Hg2Mg3S3Te2 (R3m)

This crystal was derived from Cd2Zn3S3Te2 (R3m; itself made from ZnS by substitution) by replacing Cd by Hg, then replacing Zn by Mg.

The geometry is from r2SCAN (500 eV cutoff) under symmetry constraints. Values from the hybrid HSE06, PBEsol and the machine-learned potential MACE-MPA-0 follow a separate relaxation.

Computing times, on virtual CPUs of a shared AMD EPYC server
Method | k-points | One run
r2SCAN | 8×8×8 | 4.3 min on 1 CPU
PBEsol | 8×8×8 | 2.7 min on 1 CPU
r2SCAN+D3(BJ)-ATM | 8×8×8 | 1.9 min on 1 CPU
HISS | 4×4×4 | 1.8 min on 2 CPUs
HSE06 | 8×8×8 | 92 s on 16 CPUs
MACE-MPA-0 | n/a | under 1 s on 1 CPU
One run is the wall time to compute the 10-atom cell from scratch, at fixed geometry with those k-points, plus any analysis of its bands, orbitals and charges, which differs between methods. Semilocal runs correct the energies, forces and stresses of HISS for a coarse k-mesh, and a single run's time leaves them out.

Spin-orbit coupling is left out of the properties listed below, though the crystal holds Hg and Te. The formation energy's elemental references include the S8 molecule.

Property | Method and value
Band gap (eV) | r2SCAN gives 0.00, HSE06 gives 0.33, PBEsol gives 0.00
Formation energy (eV/atom) | r2SCAN gives −0.892, HSE06 gives −0.873, PBEsol gives −0.741, MACE-MPA-0 gives −0.736
Volume per atom (Å³) | r2SCAN gives 27.79, HSE06 gives 27.75, PBEsol gives 27.31, MACE-MPA-0 gives 29.00
Bulk modulus (GPa) | MACE-MPA-0 gives 41
Harmonic-mean electron mass (m_e) | HSE06 gives 0.139
Harmonic-mean hole mass (m_e) | HSE06 gives 0.27

It has no band gap in r2SCAN. The hybrid HISS in a DFT program disagrees on the band gap, giving 0.66 eV.

At 0 K, r2SCAN finds no imaginary vibration at the zone centre.

The crystal is trigonal (R3m). Its primitive cell in extended XYZ format, in Å:
10
Lattice="-4.2811 0 0 2.1405 -3.7075 0 2.1405 1.2358 17.5089" pbc="T T T"
S 0 -2.472 13.138
S 0 -2.472 5.935
S 0 0 2.891
Mg 0 0 13.785
Mg 0 -2.472 10.684
Mg 0 -2.472 3.488
Hg -2.141 -1.236 6.739
Hg 0 0 0.35
Te 0 0 16.59
Te 2.141 -1.236 9.567